Relaxed structures: Pb2ZrTiO6

In Pb2ZrTiO6, one Pb atom in 8 (site 2 of 2) was replaced by In, Sb or Au. All runs used one cell of 40 atoms, in which the atoms and the lattice relaxed.

Pb2ZrTiO6 (R3m), relaxed in r2SCAN:
{"group": "R3m", "cell": {"a": 5.735, "c": 14.245}, "sites": [["O", "9b", 0, 0.5, 0.0404], ["O", "9b", 0.0203, 0.5101, 0.5352], ["Pb", "3a", 0, 0, 0.0006], ["Pb", "3a", 0, 0, 0.5031], ["Ti", "3a", 0, 0, 0.7709], ["Zr", "3a", 0, 0, 0.2709]]}

Pb2ZrTiO6 (R3m), relaxed in r2SCAN+rVV10:
{"group": "R3m", "cell": {"a": 5.716, "c": 14.166}, "sites": [["O", "9b", 0.1669, 0.3337, 0.2935], ["O", "9b", 0.177, 0.3541, 0.7987], ["Pb", "3a", 0, 0, 0.4956], ["Pb", "3a", 0, 0, 0.9978], ["Ti", "3a", 0, 0, 0.2288], ["Zr", "3a", 0, 0, 0.7289]]}

Pb2ZrTiO6 (R3m), relaxed in HSE06:
{"group": "R3m", "cell": {"a": 5.72, "c": 14.225}, "sites": [["O", "9b", 0.0198, 0.5099, 0.5354], ["O", "9b", 0.167, 0.334, 0.3739], ["Pb", "3a", 0, 0, 0.5025], ["Pb", "3a", 0, 0, 0.9999], ["Ti", "3a", 0, 0, 0.7709], ["Zr", "3a", 0, 0, 0.2711]]}

In substituting for Pb (site 2 of 2) in Pb2ZrTiO6 (R3m), 1 in 8, spin-polarized, relaxed in r2SCAN:
{"group": "R3m", "cell": {"a": 11.455, "c": 14.269}, "sites": [["In", "3a", 0, 0, 0.5128], ["O", "9b", 0.0784, 0.1569, 0.131], ["O", "9b", 0.0817, 0.1633, 0.6235], ["O", "9b", 0.1677, 0.0838, 0.2913], ["O", "9b", 0.1769, 0.0884, 0.7982], ["O", "18c", 0.0105, 0.2566, 0.4646], ["O", "18c", 0.0832, 0.416, 0.6264], ["Pb", "3a", 0, 0, 0.9997], ["Pb", "9b", 0.002, 0.501, 0.9993], ["Pb", "9b", 0.1678, 0.3356, 0.8299], ["Ti", "3a", 0, 0, 0.2287], ["Ti", "9b", 0.1671, 0.3342, 0.5619], ["Zr", "3a", 0, 0, 0.7311], ["Zr", "9b", 0.1677, 0.3353, 0.0626]]}

In substituting for Pb (site 2 of 2) in Pb2ZrTiO6 (R3m), 1 in 8, spin-polarized, relaxed in PBEsol:
{"group": "R3m", "cell": {"a": 11.396, "c": 14.185}, "sites": [["In", "3a", 0, 0, 0.5102], ["O", "9b", 0.0784, 0.1569, 0.1317], ["O", "9b", 0.0818, 0.1636, 0.6243], ["O", "9b", 0.1678, 0.0839, 0.292], ["O", "9b", 0.1769, 0.0884, 0.7988], ["O", "18c", 0.0107, 0.2567, 0.4654], ["O", "18c", 0.0832, 0.4163, 0.6271], ["Pb", "3a", 0, 0, 0.998], ["Pb", "9b", 0.0018, 0.5009, 0.9975], ["Pb", "9b", 0.1677, 0.3354, 0.8285], ["Ti", "3a", 0, 0, 0.2282], ["Ti", "9b", 0.1672, 0.3344, 0.5617], ["Zr", "3a", 0, 0, 0.7302], ["Zr", "9b", 0.1677, 0.3354, 0.0622]]}

In substituting for Pb (site 2 of 2) in Pb2ZrTiO6 (R3m), 1 in 8, spin-polarized, relaxed in r2SCAN+rVV10:
{"group": "R3m", "cell": {"a": 11.417, "c": 14.189}, "sites": [["In", "3a", 0, 0, 0.5116], ["O", "9b", 0.0783, 0.1567, 0.1314], ["O", "9b", 0.0815, 0.1631, 0.6239], ["O", "9b", 0.168, 0.084, 0.2916], ["O", "9b", 0.1771, 0.0886, 0.7987], ["O", "18c", 0.0108, 0.2567, 0.4652], ["O", "18c", 0.0831, 0.4161, 0.627], ["Pb", "3a", 0, 0, 0.9983], ["Pb", "9b", 0.002, 0.501, 0.9978], ["Pb", "9b", 0.1678, 0.3356, 0.8287], ["Ti", "3a", 0, 0, 0.2284], ["Ti", "9b", 0.1671, 0.3342, 0.5617], ["Zr", "3a", 0, 0, 0.7309], ["Zr", "9b", 0.1677, 0.3354, 0.0624]]}

In substituting for Pb (site 2 of 2) in Pb2ZrTiO6 (R3m), 1 in 8, spin-polarized, relaxed in HSE06:
{"group": "R3m", "cell": {"a": 11.426, "c": 14.249}, "sites": [["In", "3a", 0, 0, 0.5135], ["O", "9b", 0.0785, 0.1571, 0.1308], ["O", "9b", 0.0819, 0.1637, 0.6234], ["O", "9b", 0.1673, 0.0836, 0.2912], ["O", "9b", 0.1767, 0.0883, 0.7981], ["O", "18c", 0.0103, 0.2566, 0.4643], ["O", "18c", 0.0834, 0.4158, 0.6261], ["Pb", "3a", 0, 0, 0.0005], ["Pb", "9b", 0.002, 0.501, 0], ["Pb", "9b", 0.1678, 0.3357, 0.8305], ["Ti", "3a", 0, 0, 0.2287], ["Ti", "9b", 0.1672, 0.3344, 0.5618], ["Zr", "3a", 0, 0, 0.7309], ["Zr", "9b", 0.1676, 0.3353, 0.0624]]}

Sb substituting for Pb (site 2 of 2) in Pb2ZrTiO6 (R3m), 1 in 8, spin-polarized, relaxed in r2SCAN:
{"group": "R3m", "cell": {"a": 11.479, "c": 14.323}, "sites": [["O", "9b", 0.0772, 0.1545, 0.6187], ["O", "9b", 0.0784, 0.1568, 0.1323], ["O", "9b", 0.1682, 0.0841, 0.2926], ["O", "9b", 0.1768, 0.0884, 0.7989], ["O", "18c", 0.0101, 0.2566, 0.4644], ["O", "18c", 0.083, 0.4152, 0.6274], ["Pb", "3a", 0, 0, 0.0004], ["Pb", "9b", 0.0101, 0.505, 0.9986], ["Pb", "9b", 0.17, 0.3399, 0.8313], ["Sb", "3a", 0, 0, 0.5243], ["Ti", "3a", 0, 0, 0.2268], ["Ti", "9b", 0.1694, 0.3388, 0.5577], ["Zr", "3a", 0, 0, 0.7352], ["Zr", "9b", 0.167, 0.3341, 0.0613]]}

Sb substituting for Pb (site 2 of 2) in Pb2ZrTiO6 (R3m), 1 in 8, spin-polarized, relaxed in PBEsol (doubtful):
{"group": "R3m", "cell": {"a": 11.415, "c": 14.222}, "sites": [["O", "9b", 0.0776, 0.1552, 0.6194], ["O", "9b", 0.0786, 0.1571, 0.1333], ["O", "9b", 0.1678, 0.0839, 0.2935], ["O", "9b", 0.1769, 0.0884, 0.7995], ["O", "18c", 0.0098, 0.2559, 0.4658], ["O", "18c", 0.083, 0.4147, 0.6283], ["Pb", "3a", 0, 0, 0.9982], ["Pb", "9b", 0.0098, 0.5049, 0.9962], ["Pb", "9b", 0.1704, 0.3407, 0.829], ["Sb", "3a", 0, 0, 0.5213], ["Ti", "3a", 0, 0, 0.2261], ["Ti", "9b", 0.169, 0.3379, 0.5575], ["Zr", "3a", 0, 0, 0.7342], ["Zr", "9b", 0.1673, 0.3345, 0.0605]]}

Sb substituting for Pb (site 2 of 2) in Pb2ZrTiO6 (R3m), 1 in 8, spin-polarized, relaxed in r2SCAN+rVV10:
{"group": "R3m", "cell": {"a": 11.443, "c": 14.244}, "sites": [["O", "9b", 0.0772, 0.1544, 0.6189], ["O", "9b", 0.0783, 0.1567, 0.1328], ["O", "9b", 0.1682, 0.0841, 0.293], ["O", "9b", 0.1771, 0.0885, 0.7991], ["O", "18c", 0.0102, 0.2566, 0.465], ["O", "18c", 0.0829, 0.4151, 0.628], ["Pb", "3a", 0, 0, 0.9991], ["Pb", "9b", 0.0099, 0.5049, 0.9972], ["Pb", "9b", 0.17, 0.3399, 0.83], ["Sb", "3a", 0, 0, 0.5231], ["Ti", "3a", 0, 0, 0.2267], ["Ti", "9b", 0.1691, 0.3383, 0.5577], ["Zr", "3a", 0, 0, 0.735], ["Zr", "9b", 0.1671, 0.3342, 0.0611]]}

Au substituting for Pb (site 2 of 2) in Pb2ZrTiO6 (R3m), 1 in 8, spin-polarized, relaxed in r2SCAN:
40
Lattice="5.7583 3.2999 -4.6932 -5.7674 3.2793 -4.7186 0.0222 6.5716 4.7005" pbc="T T T"
Pb -2.891 4.818 -6.904
Pb 2.816 5.027 -6.92
Pb 0.005 9.972 -6.918
O 0.109 4.933 -6.755
O -1.687 7.376 -6.491
O 1.324 7.646 -6.515
Zr -0.082 6.552 -5.565
Pb 2.783 8.217 -4.685
Pb -5.67 3.346 -4.647
O -1.51 5.404 -4.391
O 1.599 5.763 -4.335
O 1.429 10.431 -4.293
O 4.417 5.605 -4.187
O -4.266 5.873 -4.233
O -1.413 10.566 -4.188
O -3.188 3.21 -4.104
O 2.831 3.255 -4.028
O -0.132 7.991 -3.867
Ti -2.89 4.966 -3.279
Ti 3.018 4.922 -3.204
Ti 0.019 9.871 -3.177
Au 0.403 6.424 -2.573
O -2.712 6.452 -1.952
O 3.159 6.572 -1.951
O 0.227 1.631 -1.898
O -1.704 3.922 -1.891
O -4.379 8.994 -1.926
O 1.288 4.647 -1.85
O 1.368 9.146 -1.809
O 4.43 9.247 -1.802
O -1.406 9.303 -1.743
Zr -0.036 3.372 -0.886
Zr -2.832 8.159 -0.888
Zr 2.911 8.267 -0.877
Pb 2.828 5.088 0.131
Pb 0.011 9.781 0.106
O 1.484 7.278 0.488
O -0.16 4.938 0.597
O -1.383 7.546 0.597
Ti -0.01 6.602 1.474

Au substituting for Pb (site 2 of 2) in Pb2ZrTiO6 (R3m), 1 in 8, spin-polarized, relaxed in PBEsol:
40
Lattice="5.7066 3.2583 -4.6399 -5.7241 3.2626 -4.658 0.005 6.5531 4.6714" pbc="T T T"
Pb 0.023 6.52 -9.151
Pb 2.77 4.876 -6.784
O 0.065 4.963 -6.782
Pb -0.034 9.86 -6.761
Pb -2.92 4.802 -6.72
O 1.265 7.662 -6.491
O -1.698 7.391 -6.341
Zr -0.066 6.498 -5.489
Pb -0.023 3.152 -4.46
Pb 2.779 8.142 -4.543
O 1.644 5.682 -4.404
Pb -2.916 8.182 -4.386
O -1.457 5.359 -4.321
O -4.159 5.943 -4.216
O 1.441 10.346 -4.219
O -1.359 10.48 -4.248
O -3.193 3.228 -4.091
O 4.438 5.482 -4.135
O 2.812 3.188 -3.94
O -0.146 7.931 -3.784
Ti -2.869 4.906 -3.198
Ti 2.971 4.883 -3.161
Ti -0.025 9.818 -3.111
Au 0.397 6.38 -2.531
O 3.087 6.624 -2.094
O 0.279 1.648 -1.91
O -1.72 3.887 -1.86
O -2.648 6.455 -1.944
O -4.405 8.918 -1.894
O 1.273 4.642 -1.818
O 4.307 9.284 -1.757
O 1.332 9.164 -1.738
O -1.431 9.298 -1.73
Zr -0.039 3.343 -0.852
Zr -2.832 8.117 -0.839
Zr 2.84 8.166 -0.83
O 1.464 7.211 0.49
O -0.262 4.919 0.6
O -1.367 7.567 0.606
Ti -0.028 6.553 1.499

Au substituting for Pb (site 2 of 2) in Pb2ZrTiO6 (R3m), 1 in 8, spin-polarized, relaxed in r2SCAN+rVV10:
40
Lattice="5.7189 3.2787 -4.6466 -5.7533 3.2758 -4.6906 0.0198 6.5484 4.6643" pbc="T T T"
Pb 0.028 6.59 -9.218
Pb -2.911 4.828 -6.794
O 0.101 4.955 -6.762
Pb 2.782 4.977 -6.832
Pb -0.054 9.937 -6.815
O 1.302 7.653 -6.481
O -1.709 7.369 -6.425
Zr -0.09 6.538 -5.521
Pb 2.774 8.19 -4.601
Pb -0.036 3.2 -4.512
Pb -2.95 8.293 -4.485
O -1.496 5.356 -4.384
O 1.576 5.739 -4.318
O 1.417 10.364 -4.285
O 4.397 5.532 -4.168
O -4.219 5.898 -4.23
O -1.405 10.527 -4.211
O -3.201 3.204 -4.09
O 2.786 3.225 -3.976
O -0.174 7.956 -3.831
Ti -2.887 4.942 -3.244
Ti 2.977 4.904 -3.163
Ti -0.013 9.839 -3.149
Au 0.365 6.4 -2.532
O -2.637 6.441 -1.963
O 3.136 6.582 -2.008
O 0.259 1.626 -1.905
O -1.701 3.893 -1.896
O -4.384 8.939 -1.943
O 1.282 4.642 -1.821
O 1.34 9.133 -1.799
O 4.377 9.241 -1.77
O -1.416 9.305 -1.738
Zr -0.04 3.351 -0.87
Zr -2.833 8.133 -0.882
Zr 2.858 8.217 -0.856
O 1.465 7.216 0.458
O -0.215 4.911 0.592
O -1.383 7.54 0.59
Ti -0.019 6.573 1.475

Au substituting for Pb (site 2 of 2) in Pb2ZrTiO6 (R3m), 1 in 8, spin-polarized, relaxed in HSE06:
40
Lattice="5.7735 3.3053 -4.7202 -5.7395 3.2624 -4.7084 0.0198 6.5566 4.7063" pbc="T T T"
Pb 2.885 5.054 -6.961
O 0.089 4.885 -6.717
O -1.633 7.367 -6.515
O 1.363 7.58 -6.527
Zr -0.049 6.535 -5.576
Pb -5.611 3.357 -4.666
Pb 2.808 8.198 -4.734
O -1.513 5.441 -4.366
O 1.602 5.743 -4.331
O 1.429 10.447 -4.281
O 4.404 5.644 -4.198
O -4.281 5.809 -4.212
O -1.409 10.529 -4.155
O -3.132 3.2 -4.101
O 2.867 3.268 -4.057
O -0.073 7.979 -3.887
Ti -2.86 4.96 -3.28
Ti 3.047 4.917 -3.225
Ti 0.07 9.846 -3.183
Au 0.448 6.407 -2.599
Pb -5.699 6.649 -2.245
Pb -2.793 11.338 -2.24
O 0.173 1.628 -1.892
O -1.686 3.94 -1.878
O 1.293 4.621 -1.866
O -2.771 6.43 -1.93
O 3.147 6.549 -1.921
O -4.347 9 -1.901
O 1.394 9.122 -1.816
O 4.459 9.2 -1.828
O -1.384 9.233 -1.745
Zr -0.015 3.372 -0.887
Zr -2.811 8.141 -0.876
Zr 2.953 8.27 -0.89
Pb 2.859 5.118 0.078
Pb 0.053 9.755 0.064
O 1.476 7.294 0.497
O -0.118 4.931 0.6
O -1.388 7.493 0.602
Ti 0.008 6.591 1.473
